Relaxed structures: B6C

In B6C, a fraction x of the C atoms was replaced by Si. Every composition used one cell of 14 atoms with 2 of these sites, and the atoms and the lattice relaxed.

B6C (R-3m), relaxed in BEEF-vdW (VASP):
{"group": "R-3m", "cell": {"a": 5.558, "c": 12.229}, "sites": [["B", "18h", 0.0132, 0.5066, 0.8074], ["B", "18h", 0.109, 0.5545, 0.055], ["C", "6c", 0, 0, 0.1303]]}

B6C (R-3m), relaxed in vdW-DF-C09 (SIESTA):
{"group": "R-3m", "cell": {"a": 5.577, "c": 12.229}, "sites": [["B", "18h", 0.0136, 0.5068, 0.8071], ["B", "18h", 0.11, 0.555, 0.0547], ["C", "6c", 0, 0, 0.1296]]}

B12SiC (R3m), relaxed in PBEsol (our DFT code):
{"group": "R3m", "cell": {"a": 5.646, "c": 12.079}, "sites": [["B", "9b", 0.1109, 0.2218, 0.3883], ["B", "9b", 0.1729, 0.3458, 0.1454], ["B", "9b", 0.1731, 0.3461, 0.5321], ["B", "9b", 0.2133, 0.1067, 0.6171], ["C", "3a", 0, 0, 0.8982], ["Si", "3a", 0, 0, 0.0534]]}

B12SiC (R3m), relaxed in BEEF-vdW (VASP):
{"group": "R3m", "cell": {"a": 5.679, "c": 12.108}, "sites": [["B", "9b", 0.1111, 0.2222, 0.3877], ["B", "9b", 0.173, 0.346, 0.5321], ["B", "9b", 0.1735, 0.347, 0.145], ["B", "9b", 0.2134, 0.1067, 0.6171], ["C", "3a", 0, 0, 0.899], ["Si", "3a", 0, 0, 0.0551]]}

B12SiC (R3m), relaxed in HSE06 (our DFT code):
{"group": "R3m", "cell": {"a": 5.642, "c": 12.094}, "sites": [["B", "9b", 0.1104, 0.5552, 0.0548], ["B", "9b", 0.1731, 0.3462, 0.5321], ["B", "9b", 0.1733, 0.3467, 0.1456], ["B", "9b", 0.2131, 0.1065, 0.617], ["C", "3a", 0, 0, 0.8985], ["Si", "3a", 0, 0, 0.0531]]}

B12SiC (R3m), relaxed in vdW-DF-C09 (SIESTA):
{"group": "R3m", "cell": {"a": 5.686, "c": 12.17}, "sites": [["B", "9b", 0.1109, 0.2219, 0.388], ["B", "9b", 0.1717, 0.3434, 0.1453], ["B", "9b", 0.1734, 0.3469, 0.5321], ["B", "9b", 0.2141, 0.107, 0.6173], ["C", "3a", 0, 0, 0.8983], ["Si", "3a", 0, 0, 0.0537]]}

B6Si (R-3m), unstable to distortion according to a learned potential, relaxed in vdW-DF-C09 (SIESTA):
{"group": "R-3m", "cell": {"a": 6.219, "c": 11.829}, "sites": [["B", "18h", 0.0311, 0.5156, 0.1956], ["B", "18h", 0.1039, 0.2077, 0.3807], ["Si", "6c", 0, 0, 0.1296]]}
